Relaxed structures: La2ScAlO6

In La2ScAlO6, one Sc atom in 4 was replaced by Ti or Cd. All runs used one cell of 40 atoms, in which the atoms and the lattice relaxed.

Ti substituting for Sc in La2ScAlO6 (R-3), 1 in 4, spin-polarized, relaxed in PBEsol (VASP):
{"group": "R-3", "cell": {"a": 11.056, "c": 13.376}, "sites": [["Al", "3b", 0, 0, 0.5], ["Al", "9d", 0, 0.5, 0.5], ["La", "6c", 0, 0, 0.2559], ["La", "18f", 0.0069, 0.504, 0.7496], ["O", "18f", 0.0009, 0.7184, 0.7599], ["O", "18f", 0.0135, 0.2249, 0.7469], ["O", "18f", 0.0385, 0.1576, 0.4179], ["O", "18f", 0.0629, 0.8913, 0.9156], ["Sc", "9e", 0, 0.5, 0], ["Ti", "3a", 0, 0, 0]]}

Cd substituting for Sc in La2ScAlO6 (R-3), 1 in 4, spin-polarized, relaxed in PBEsol (VASP):
{"group": "R-3", "cell": {"a": 11.182, "c": 13.378}, "sites": [["Al", "3b", 0, 0, 0.5], ["Al", "9d", 0, 0.5, 0.5], ["Cd", "3a", 0, 0, 0], ["La", "6c", 0, 0, 0.2464], ["La", "18f", 0.0062, 0.5014, 0.2543], ["O", "18f", 0.0031, 0.2157, 0.7571], ["O", "18f", 0.0148, 0.7228, 0.7449], ["O", "18f", 0.0425, 0.8614, 0.9105], ["O", "18f", 0.0518, 0.1595, 0.4194], ["Sc", "9e", 0, 0.5, 0]]}
